Relaxed structures: CaScS2

One point defect at a time was put into CaScS2: Ca vacancy; Sc vacancy; N interstitial. The perfect cell has 28 atoms. Its lattice was held, and the atoms relaxed.

CaScS2 (R-3m), relaxed in r2SCAN+D3(BJ)-ATM:
{"group": "R-3m", "cell": {"a": 3.788, "c": 18.993}, "sites": [["Ca", "3a", 0, 0, 0], ["S", "6c", 0, 0, 0.2439], ["Sc", "3b", 0, 0, 0.5]]}

A neutral Ca vacancy in CaScS2 (R-3m), 28-atom cell, relaxed in r2SCAN:
{"group": "R-3", "cell": {"a": 10.072, "c": 19.079}, "sites": [["Ca", "18f", 0.0527, 0.2454, 0.6668], ["S", "6c", 0, 0, 0.2452], ["S", "18f", 0.0474, 0.2391, 0.9083], ["S", "18f", 0.0485, 0.2381, 0.4229], ["Sc", "3b", 0, 0, 0.5], ["Sc", "18f", 0.0464, 0.2346, 0.1659]]}

A neutral Ca vacancy in CaScS2 (R-3m), 28-atom cell, relaxed in PBEsol:
{"group": "R-3", "cell": {"a": 9.942, "c": 18.879}, "sites": [["Ca", "18f", 0.0525, 0.245, 0.6668], ["S", "6c", 0, 0, 0.2453], ["S", "18f", 0.047, 0.2374, 0.9087], ["S", "18f", 0.0487, 0.2382, 0.423], ["Sc", "3b", 0, 0, 0.5], ["Sc", "18f", 0.046, 0.2351, 0.1662]]}

A neutral Ca vacancy in CaScS2 (R-3m), 28-atom cell, relaxed in r2SCAN+D3(BJ)-ATM:
{"group": "R-3", "cell": {"a": 10.023, "c": 18.993}, "sites": [["Ca", "18f", 0.0527, 0.2454, 0.6668], ["S", "6c", 0, 0, 0.2454], ["S", "18f", 0.0472, 0.2382, 0.9086], ["S", "18f", 0.0487, 0.2382, 0.4229], ["Sc", "3b", 0, 0, 0.5], ["Sc", "18f", 0.0462, 0.2348, 0.166]]}

A neutral Sc vacancy in CaScS2 (R-3m), 28-atom cell, relaxed in r2SCAN:
{"group": "R-3", "cell": {"a": 10.072, "c": 19.079}, "sites": [["Ca", "3b", 0, 0, 0.5], ["Ca", "18f", 0.0492, 0.2346, 0.1631], ["S", "6c", 0, 0, 0.2578], ["S", "18f", 0.0475, 0.2373, 0.41], ["S", "18f", 0.0508, 0.2501, 0.9218], ["Sc", "18f", 0.0487, 0.2432, 0.6668]]}

A neutral Sc vacancy in CaScS2 (R-3m), 28-atom cell, relaxed in PBEsol:
{"group": "R-3", "cell": {"a": 9.942, "c": 18.879}, "sites": [["Ca", "3b", 0, 0, 0.5], ["Ca", "18f", 0.0489, 0.2349, 0.1636], ["S", "6c", 0, 0, 0.2579], ["S", "18f", 0.0478, 0.2375, 0.4099], ["S", "18f", 0.0502, 0.2479, 0.9224], ["Sc", "18f", 0.049, 0.2429, 0.6668]]}

A neutral Sc vacancy in CaScS2 (R-3m), 28-atom cell, relaxed in r2SCAN+D3(BJ)-ATM:
{"group": "R-3", "cell": {"a": 10.023, "c": 18.993}, "sites": [["Ca", "3b", 0, 0, 0.5], ["Ca", "18f", 0.0489, 0.2346, 0.1633], ["S", "6c", 0, 0, 0.2578], ["S", "18f", 0.0477, 0.2374, 0.4101], ["S", "18f", 0.0505, 0.2489, 0.9219], ["Sc", "18f", 0.049, 0.2433, 0.6668]]}

A neutral N interstitial in CaScS2 (R-3m), 28-atom cell, relaxed in r2SCAN:
{"group": "R3", "cell": {"a": 10.072, "c": 19.079}, "sites": [["Ca", "3a", 0, 0, 0.5741], ["Ca", "9b", 0.0563, 0.2369, 0.2356], ["Ca", "9b", 0.1552, 0.7094, 0.5748], ["N", "3a", 0, 0, 0.954], ["S", "3a", 0, 0, 0.3295], ["S", "3a", 0, 0, 0.8032], ["S", "9b", 0.0504, 0.2384, 0.4852], ["S", "9b", 0.0567, 0.4478, 0.6653], ["S", "9b", 0.1358, 0.7087, 0.3275], ["S", "9b", 0.1446, 0.7192, 0.8127], ["Sc", "3a", 0, 0, 0.0521], ["Sc", "9b", 0.0401, 0.2354, 0.7372], ["Sc", "9b", 0.1445, 0.7122, 0.0738]]}

A neutral N interstitial in CaScS2 (R-3m), 28-atom cell, relaxed in PBEsol:
{"group": "R3", "cell": {"a": 9.942, "c": 18.879}, "sites": [["Ca", "3a", 0, 0, 0.5739], ["Ca", "9b", 0.0558, 0.237, 0.2359], ["Ca", "9b", 0.1539, 0.7098, 0.5745], ["N", "3a", 0, 0, 0.9543], ["S", "3a", 0, 0, 0.3294], ["S", "3a", 0, 0, 0.8042], ["S", "9b", 0.0503, 0.2382, 0.4848], ["S", "9b", 0.0568, 0.2737, 0.998], ["S", "9b", 0.1362, 0.7092, 0.3277], ["S", "9b", 0.145, 0.7188, 0.8125], ["Sc", "3a", 0, 0, 0.0544], ["Sc", "9b", 0.0404, 0.2355, 0.7373], ["Sc", "9b", 0.1451, 0.7136, 0.0735]]}

A neutral N interstitial in CaScS2 (R-3m), 28-atom cell, relaxed in r2SCAN+D3(BJ)-ATM:
{"group": "R3", "cell": {"a": 10.023, "c": 18.993}, "sites": [["Ca", "3a", 0, 0, 0.5741], ["Ca", "9b", 0.0563, 0.2368, 0.2356], ["Ca", "9b", 0.1548, 0.7094, 0.5747], ["N", "3a", 0, 0, 0.954], ["S", "3a", 0, 0, 0.3293], ["S", "3a", 0, 0, 0.8035], ["S", "9b", 0.0504, 0.2384, 0.4853], ["S", "9b", 0.0572, 0.4481, 0.665], ["S", "9b", 0.1358, 0.7087, 0.3274], ["S", "9b", 0.1448, 0.7193, 0.8127], ["Sc", "3a", 0, 0, 0.0527], ["Sc", "9b", 0.0401, 0.2354, 0.7372], ["Sc", "9b", 0.1445, 0.7124, 0.0738]]}
